Relaxed structures: Nb3Te

In Nb3Te, one Nb atom in 24 was replaced by Na, Mn or Cd. All runs used one cell of 32 atoms, in which the atoms and the lattice relaxed.

Na substituting for Nb in Nb3Te (Pm-3n), 1 in 24, relaxed in r2SCAN:
{"group": "I-4m2", "cell": {"a": 10.56, "c": 10.554}, "sites": [["Na", "2d", 0, 0.5, 0.75], ["Nb", "2a", 0, 0, 0], ["Nb", "2b", 0, 0, 0.5], ["Nb", "2c", 0, 0.5, 0.25], ["Nb", "4e", 0, 0, 0.25], ["Nb", "4f", 0, 0.5, 0.006], ["Nb", "16j", 0.1241, 0.2499, 0.1247], ["Nb", "16j", 0.1255, 0.2467, 0.6212], ["Te", "8i", 0, 0.25, 0.3726], ["Te", "8i", 0, 0.2529, 0.8719]]}

Na substituting for Nb in Nb3Te (Pm-3n), 1 in 24, relaxed in PBEsol:
{"group": "I-4m2", "cell": {"a": 10.47, "c": 10.467}, "sites": [["Na", "2d", 0, 0.5, 0.75], ["Nb", "2a", 0, 0, 0], ["Nb", "2b", 0, 0, 0.5], ["Nb", "2c", 0, 0.5, 0.25], ["Nb", "4e", 0, 0, 0.25], ["Nb", "4f", 0, 0.5, 0.0059], ["Nb", "16j", 0.1242, 0.2498, 0.1247], ["Nb", "16j", 0.1256, 0.247, 0.6215], ["Te", "8i", 0, 0.25, 0.3728], ["Te", "8i", 0, 0.2526, 0.8724]]}

Mn substituting for Nb in Nb3Te (Pm-3n), 1 in 24, spin-polarized, relaxed in r2SCAN:
{"group": "I-4m2", "cell": {"a": 10.533, "c": 10.504}, "sites": [["Mn", "2d", 0, 0.5, 0.75], ["Nb", "2a", 0, 0, 0], ["Nb", "2b", 0, 0, 0.5], ["Nb", "2c", 0, 0.5, 0.25], ["Nb", "4e", 0, 0, 0.2501], ["Nb", "4f", 0, 0.5, 0.5003], ["Nb", "16j", 0.1246, 0.25, 0.1246], ["Nb", "16j", 0.1251, 0.2497, 0.6244], ["Te", "8i", 0, 0.2503, 0.3741], ["Te", "8i", 0, 0.2516, 0.8733]]}

Mn substituting for Nb in Nb3Te (Pm-3n), 1 in 24, spin-polarized, relaxed in PBEsol:
{"group": "I-4m2", "cell": {"a": 10.435, "c": 10.395}, "sites": [["Mn", "2d", 0, 0.5, 0.75], ["Nb", "2a", 0, 0, 0], ["Nb", "2b", 0, 0, 0.5], ["Nb", "2c", 0, 0.5, 0.25], ["Nb", "4e", 0, 0, 0.2499], ["Nb", "4f", 0, 0.5, 0.5045], ["Nb", "16j", 0.1248, 0.2501, 0.1244], ["Nb", "16j", 0.125, 0.2504, 0.6248], ["Te", "8i", 0, 0.2507, 0.3744], ["Te", "8i", 0, 0.2518, 0.873]]}

Cd substituting for Nb in Nb3Te (Pm-3n), 1 in 24, relaxed in r2SCAN:
{"group": "I-4m2", "cell": {"a": 10.578, "c": 10.584}, "sites": [["Cd", "2d", 0, 0.5, 0.75], ["Nb", "2a", 0, 0, 0], ["Nb", "2b", 0, 0, 0.5], ["Nb", "2c", 0, 0.5, 0.25], ["Nb", "4e", 0, 0, 0.2519], ["Nb", "4f", 0, 0.5, 0.0075], ["Nb", "16j", 0.1245, 0.2509, 0.1258], ["Nb", "16j", 0.125, 0.248, 0.6233], ["Te", "8i", 0, 0.2444, 0.8768], ["Te", "8i", 0, 0.2499, 0.3734]]}

Cd substituting for Nb in Nb3Te (Pm-3n), 1 in 24, relaxed in PBEsol:
{"group": "I-4m2", "cell": {"a": 10.483, "c": 10.504}, "sites": [["Cd", "2d", 0, 0.5, 0.75], ["Nb", "2a", 0, 0, 0], ["Nb", "2b", 0, 0, 0.5], ["Nb", "2c", 0, 0.5, 0.25], ["Nb", "4e", 0, 0, 0.2518], ["Nb", "4f", 0, 0.5, 0.0075], ["Nb", "16j", 0.1246, 0.2507, 0.1259], ["Nb", "16j", 0.125, 0.2484, 0.6233], ["Te", "8i", 0, 0.2447, 0.8771], ["Te", "8i", 0, 0.2499, 0.3736]]}
